Relaxed structures: Cd4STe3

The amount of As in Cd4STe3 was varied, by putting it in place of one Te atom (site 2 of 2) in cells of 32 and 16 atoms. In each cell the atoms and the lattice relaxed.

Cd4STe3 (Pmn21), relaxed in LDA (CP2K):
{"group": "Pmn2_1", "cell": {"a": 8.878, "b": 7.675, "c": 7.28}, "sites": [["Cd", "2a", 0, 0.1379, 0.9996], ["Cd", "2a", 0, 0.8268, 0.4636], ["Cd", "4b", 0.2341, 0.6754, 0.0012], ["S", "2a", 0, 0.8285, 0.1167], ["Te", "2a", 0, 0.1599, 0.6166], ["Te", "4b", 0.248, 0.3298, 0.1182]]}

As substituting for Te (site 2 of 2) in Cd4STe3 (Pmn21), 8.33% As, relaxed in r2SCAN (our DFT code):
32
Lattice="-0.0019 -7.7922 -7.3636 -0.0001 7.792 -7.3634 8.9321 0.001 -7.3623" pbc="T T T"
Te 6.691 -2.573 -15.579
Te 4.459 1.191 -15.581
Cd 6.839 -5.29 -14.758
Cd 6.833 2.518 -14.755
Cd 8.927 -1.054 -14.702
Cd 4.283 -1.46 -14.5
Te 6.688 -5.212 -11.92
S 4.454 -1.329 -11.928
Te 0.001 -1.226 -11.944
Te 2.255 2.629 -11.905
Te 6.677 2.58 -11.918
S 4.452 6.459 -11.883
Cd 2.365 -2.534 -11.062
Cd 6.547 -2.514 -11.058
Cd 4.459 -6.711 -11.048
Cd 4.445 1.067 -11.05
Cd 6.566 5.276 -11.048
Cd 0.023 1.348 -10.773
Cd 2.399 5.286 -10.819
S 0.008 -6.496 -8.221
Te 2.213 -2.583 -8.232
Te 6.736 -2.567 -8.226
Te 4.433 1.244 -8.219
S 0.016 1.337 -8.22
As 2.218 5.203 -8.231
Cd 2.073 2.729 -7.457
Cd 2.093 -5.281 -7.37
Cd 0.188 6.631 -7.444
Cd 4.466 -1.338 -7.065
Te 2.247 2.581 -4.591
Te 0.024 -1.252 -4.522
Cd 0.008 1.349 -3.412

As substituting for Te (site 2 of 2) in Cd4STe3 (Pmn21), 8.33% As, relaxed in PBEsol (our DFT code):
32
Lattice="-0.0026 -7.7098 -7.2865 0.001 7.7107 -7.2875 8.8393 0.0025 -7.286" pbc="T T T"
Te 6.62 -2.541 -15.417
Te 4.416 1.18 -15.418
Cd 6.769 -5.229 -14.605
Cd 8.833 -1.042 -14.55
Cd 6.764 2.495 -14.601
Cd 4.242 -1.439 -14.348
Te 6.619 -5.155 -11.797
S 4.407 -1.313 -11.804
Te 0 -1.214 -11.821
Te 2.233 2.604 -11.783
Te 6.606 2.554 -11.794
S 4.406 6.392 -11.761
Cd 4.413 -6.64 -10.932
Cd 2.34 -2.506 -10.947
Cd 6.477 -2.486 -10.94
Cd 4.398 1.057 -10.933
Cd 6.498 5.222 -10.932
Cd 0.024 1.334 -10.66
Cd 2.375 5.232 -10.714
S 0.007 -6.426 -8.135
Te 2.189 -2.555 -8.147
Te 6.667 -2.537 -8.139
Te 4.386 1.234 -8.132
S 0.018 1.323 -8.134
As 2.196 5.148 -8.146
Cd 2.052 2.694 -7.376
Cd 0.182 6.564 -7.366
Cd 2.072 -5.226 -7.295
Cd 4.42 -1.323 -6.994
Te 0.024 -1.241 -4.474
Te 2.224 2.553 -4.544
Cd 0.007 1.334 -3.376

As substituting for Te (site 2 of 2) in Cd4STe3 (Pmn21), 8.33% As, relaxed in LDA (CP2K):
32
Lattice="-0.0022 -7.6617 -7.2546 0.0007 7.662 -7.2549 8.7857 0.0019 -7.2539" pbc="T T T"
Te 4.389 1.172 -15.351
Te 6.58 -2.526 -15.349
Cd 6.726 -5.196 -14.538
Cd 8.779 -1.039 -14.482
Cd 6.721 2.48 -14.534
Cd 4.213 -1.433 -14.291
S 4.38 -1.306 -11.757
Te 0.001 -1.209 -11.77
Te 6.579 -5.123 -11.747
Te 6.566 2.537 -11.744
Te 2.22 2.589 -11.733
S 4.378 6.351 -11.71
Cd 4.387 -6.595 -10.88
Cd 2.325 -2.493 -10.892
Cd 6.439 -2.472 -10.889
Cd 4.371 1.052 -10.881
Cd 6.461 5.188 -10.88
Cd 2.359 5.197 -10.663
Cd 0.023 1.324 -10.617
S 0.007 -6.39 -8.101
Te 2.176 -2.54 -8.111
Te 6.627 -2.52 -8.105
Te 4.358 1.229 -8.096
S 0.019 1.316 -8.099
As 2.182 5.116 -8.114
Cd 2.061 -5.192 -7.26
Cd 2.041 2.683 -7.34
Cd 0.184 6.516 -7.329
Cd 4.393 -1.314 -6.966
Te 0.025 -1.236 -4.455
Te 2.211 2.537 -4.526
Cd 0.007 1.325 -3.365

As substituting for Te (site 2 of 2) in Cd4STe3 (Pmn21), 16.7% As, relaxed in r2SCAN (our DFT code):
16
Lattice="0.0001 0.0274 7.3799 0.0052 7.8255 0.029 -8.7377 -0.0061 0.0001" pbc="T T T"
Cd -4.555 6.381 0.298
Te -2.201 2.628 2.812
Te -6.534 2.684 2.787
S -4.4 6.518 2.848
Te -8.707 6.621 2.836
Cd -4.397 1.085 3.683
Cd -2.318 5.315 3.702
Cd -6.411 5.301 3.917
Cd -8.704 1.365 3.976
Te -4.402 1.201 6.513
S -8.699 1.311 6.524
As -6.564 5.205 6.513
Te -2.167 5.253 6.544
Cd -6.687 2.724 7.306
Cd -2.048 2.526 7.359
Cd -8.541 6.705 7.37

As substituting for Te (site 2 of 2) in Cd4STe3 (Pmn21), 16.7% As, relaxed in PBEsol (our DFT code):
16
Lattice="-0.0008 0.027 7.3089 0.0089 7.745 0.0286 -8.6408 -0.0103 0.0012" pbc="T T T"
Cd -4.5 6.315 0.295
Te -2.176 2.601 2.782
Te -6.462 2.655 2.759
Te -8.61 6.548 2.808
S -4.35 6.451 2.819
Cd -4.348 1.072 3.651
Cd -2.293 5.258 3.672
Cd -8.608 1.344 3.941
Cd -6.337 5.245 3.874
As -6.49 5.144 6.448
Te -4.348 1.186 6.452
S -8.601 1.29 6.463
Te -2.141 5.202 6.482
Cd -6.611 2.684 7.239
Cd -2.022 2.506 7.287
Cd -8.448 6.63 7.303

As substituting for Te (site 2 of 2) in Cd4STe3 (Pmn21), 16.7% As, relaxed in LDA (CP2K):
16
Lattice="-0.0013 0.0272 7.2766 0.0086 7.6878 0.0288 -8.6005 -0.0099 0.0018" pbc="T T T"
Cd -4.483 6.268 0.287
Te -6.432 2.633 2.745
Te -2.165 2.579 2.768
S -4.332 6.4 2.804
Te -8.569 6.494 2.795
Cd -4.327 1.066 3.64
Cd -2.281 5.218 3.661
Cd -8.568 1.333 3.922
Cd -6.31 5.203 3.864
Te -4.33 1.183 6.424
S -8.56 1.283 6.435
As -6.459 5.11 6.417
Te -2.133 5.17 6.453
Cd -6.581 2.673 7.212
Cd -2.014 2.491 7.256
Cd -8.406 6.573 7.274
